Relaxed structures: PtNi3Ge2

In PtNi3Ge2, every Pt atom was replaced by Si, Co, Pd or Ir. Each began in the structure of PtNi3Ge2, and the atoms and the lattice relaxed within its symmetry.

CoNi3Ge2 (P3m1), held on the lattice of PtNi3Ge2, spin-polarized, relaxed in PBEsol (GPAW):
{"group": "P3m1", "cell": {"a": 3.987, "c": 11.033}, "sites": [["Co", "1a", 0, 0, 0.6339], ["Co", "1b", "1/3", "2/3", 0.4992], ["Ge", "1a", 0, 0, 0.4115], ["Ge", "1a", 0, 0, 0.8748], ["Ge", "1c", "2/3", "1/3", 0.1439], ["Ge", "1c", "2/3", "1/3", 0.6283], ["Ni", "1a", 0, 0, 0.1], ["Ni", "1b", "1/3", "2/3", 0.238], ["Ni", "1b", "1/3", "2/3", 0.7505], ["Ni", "1b", "1/3", "2/3", 0.99], ["Ni", "1c", "2/3", "1/3", 0.3657], ["Ni", "1c", "2/3", "1/3", 0.8642]]}
